Relaxed structures: NaTl2AlF6

In NaTl2AlF6, one Tl atom in 8 was replaced by Zn or Hg. All runs used one cell of 40 atoms, in which the atoms and the lattice relaxed.

NaTl2AlF6 (Fm-3m), relaxed in r2SCAN+D3(BJ):
{"group": "Fm-3m", "cell": {"a": 8.267}, "sites": [["Al", "4b", 0, 0, 0.5], ["F", "24e", 0, 0, 0.2795], ["Na", "4a", 0, 0, 0], ["Tl", "8c", 0.25, 0.25, 0.25]]}

Zn substituting for Tl in NaTl2AlF6 (Fm-3m), 1 in 8, spin-polarized, relaxed in HSE06 (doubtful: the result may have an error that comes from the set-up or the analysis):
{"group": "Cmm2", "cell": {"a": 11.714, "b": 12.029, "c": 8.443}, "sites": [["Al", "4d", 0.2463, 0.5, 0.0035], ["Al", "4e", 0, 0.2462, 0.5008], ["F", "4d", 0.2394, 0.5, 0.7889], ["F", "4d", 0.2479, 0, 0.2177], ["F", "4e", 0, 0.2425, 0.2858], ["F", "4e", 0, 0.2455, 0.7188], ["F", "8f", 0.1103, 0.1376, 0.5033], ["F", "8f", 0.1112, 0.3516, 0.5045], ["F", "8f", 0.1286, 0.3965, 0.013], ["F", "8f", 0.147, 0.109, 0.9978], ["Na", "4d", 0.2412, 0.5, 0.4899], ["Na", "4e", 0, 0.2434, 0.0021], ["Tl", "2a", 0, 0, 0.2551], ["Tl", "2a", 0, 0, 0.7459], ["Tl", "2b", 0, 0.5, 0.7211], ["Tl", "4c", 0.25, 0.25, 0.2559], ["Tl", "4c", 0.25, 0.25, 0.7459], ["Zn", "2b", 0, 0.5, 0.1526]]}

Zn substituting for Tl in NaTl2AlF6 (Fm-3m), 1 in 8, spin-polarized, relaxed in PBEsol (doubtful: the result may have an error that comes from the set-up or the analysis):
{"group": "Cmm2", "cell": {"a": 11.598, "b": 11.879, "c": 8.315}, "sites": [["Al", "4d", 0.2471, 0.5, 0.0029], ["Al", "4e", 0, 0.2464, 0.5011], ["F", "4d", 0.2401, 0.5, 0.784], ["F", "4d", 0.247, 0, 0.2207], ["F", "4e", 0, 0.2427, 0.2823], ["F", "4e", 0, 0.2458, 0.7226], ["F", "8f", 0.1116, 0.1361, 0.5036], ["F", "8f", 0.1127, 0.3532, 0.5048], ["F", "8f", 0.1283, 0.3948, 0.0121], ["F", "8f", 0.1451, 0.1107, 0.9968], ["Na", "4d", 0.2422, 0.5, 0.4934], ["Na", "4e", 0, 0.2434, 0.0021], ["Tl", "2a", 0, 0, 0.2555], ["Tl", "2a", 0, 0, 0.7466], ["Tl", "2b", 0, 0.5, 0.7231], ["Tl", "4c", 0.25, 0.25, 0.2563], ["Tl", "4c", 0.25, 0.25, 0.7458], ["Zn", "2b", 0, 0.5, 0.1515]]}

Zn substituting for Tl in NaTl2AlF6 (Fm-3m), 1 in 8, spin-polarized, relaxed in r2SCAN (doubtful: the result may have an error that comes from the set-up or the analysis):
{"group": "Cmm2", "cell": {"a": 11.585, "b": 11.882, "c": 8.31}, "sites": [["Al", "4d", 0.2465, 0.5, 0.0031], ["Al", "4e", 0, 0.2466, 0.5005], ["F", "4d", 0.2404, 0.5, 0.7848], ["F", "4d", 0.248, 0, 0.2202], ["F", "4e", 0, 0.2432, 0.2823], ["F", "4e", 0, 0.2457, 0.7217], ["F", "8f", 0.1113, 0.1365, 0.503], ["F", "8f", 0.1125, 0.3528, 0.5045], ["F", "8f", 0.1275, 0.3955, 0.0121], ["F", "8f", 0.1457, 0.1102, 0.9975], ["Na", "4d", 0.2421, 0.5, 0.4932], ["Na", "4e", 0, 0.2435, 0.002], ["Tl", "2a", 0, 0, 0.2546], ["Tl", "2a", 0, 0, 0.747], ["Tl", "2b", 0, 0.5, 0.7226], ["Tl", "4c", 0.25, 0.25, 0.2556], ["Tl", "4c", 0.25, 0.25, 0.7469], ["Zn", "2b", 0, 0.5, 0.1546]]}

Zn substituting for Tl in NaTl2AlF6 (Fm-3m), 1 in 8, spin-polarized, relaxed in r2SCAN+D3(BJ) (doubtful: the result may have an error that comes from the set-up or the analysis):
{"group": "Cmm2", "cell": {"a": 11.534, "b": 11.812, "c": 8.258}, "sites": [["Al", "4d", 0.2465, 0.5, 0.0032], ["Al", "4e", 0, 0.2471, 0.5001], ["F", "4d", 0.2408, 0.5, 0.7837], ["F", "4d", 0.2484, 0, 0.2213], ["F", "4e", 0, 0.244, 0.2809], ["F", "4e", 0, 0.2462, 0.7223], ["F", "8f", 0.1116, 0.1365, 0.5026], ["F", "8f", 0.1128, 0.3538, 0.504], ["F", "8f", 0.1274, 0.3951, 0.012], ["F", "8f", 0.1452, 0.1106, 0.9977], ["Na", "4d", 0.2425, 0.5, 0.4942], ["Na", "4e", 0, 0.2438, 0.0017], ["Tl", "2a", 0, 0, 0.2541], ["Tl", "2a", 0, 0, 0.7472], ["Tl", "2b", 0, 0.5, 0.7236], ["Tl", "4c", 0.25, 0.25, 0.2552], ["Tl", "4c", 0.25, 0.25, 0.7473], ["Zn", "2b", 0, 0.5, 0.158]]}

Hg substituting for Tl in NaTl2AlF6 (Fm-3m), 1 in 8, spin-polarized, relaxed in HSE06:
{"group": "P-43m", "cell": {"a": 8.395}, "sites": [["Al", "4e", 0.2486, 0.2486, 0.2486], ["F", "12i", 0.0312, 0.2483, 0.2483], ["F", "12i", 0.249, 0.249, 0.4664], ["Hg", "1a", 0, 0, 0], ["Na", "4e", 0.2486, 0.2486, 0.7514], ["Tl", "1b", 0.5, 0.5, 0.5], ["Tl", "3c", 0, 0.5, 0.5], ["Tl", "3d", 0, 0, 0.5]]}

Hg substituting for Tl in NaTl2AlF6 (Fm-3m), 1 in 8, spin-polarized, relaxed in PBEsol:
{"group": "P-43m", "cell": {"a": 8.286}, "sites": [["Al", "4e", 0.2488, 0.2488, 0.2488], ["F", "12i", 0.0282, 0.2487, 0.2487], ["F", "12i", 0.2492, 0.2492, 0.4698], ["Hg", "1a", 0, 0, 0], ["Na", "4e", 0.2491, 0.2491, 0.7509], ["Tl", "1b", 0.5, 0.5, 0.5], ["Tl", "3c", 0, 0.5, 0.5], ["Tl", "3d", 0, 0, 0.5]]}

Hg substituting for Tl in NaTl2AlF6 (Fm-3m), 1 in 8, spin-polarized, relaxed in r2SCAN:
{"group": "P-43m", "cell": {"a": 8.287}, "sites": [["Al", "4e", 0.2486, 0.2486, 0.2486], ["F", "12i", 0.0288, 0.2484, 0.2484], ["F", "12i", 0.2491, 0.2491, 0.469], ["Hg", "1a", 0, 0, 0], ["Na", "4e", 0.2491, 0.2491, 0.7509], ["Tl", "1b", 0.5, 0.5, 0.5], ["Tl", "3c", 0, 0.5, 0.5], ["Tl", "3d", 0, 0, 0.5]]}

Hg substituting for Tl in NaTl2AlF6 (Fm-3m), 1 in 8, spin-polarized, relaxed in r2SCAN+D3(BJ):
{"group": "P-43m", "cell": {"a": 8.245}, "sites": [["Al", "4e", 0.2486, 0.2486, 0.2486], ["F", "12i", 0.028, 0.2484, 0.2484], ["F", "12i", 0.2491, 0.2491, 0.4698], ["Hg", "1a", 0, 0, 0], ["Na", "4e", 0.2492, 0.2492, 0.7508], ["Tl", "1b", 0.5, 0.5, 0.5], ["Tl", "3c", 0, 0.5, 0.5], ["Tl", "3d", 0, 0, 0.5]]}
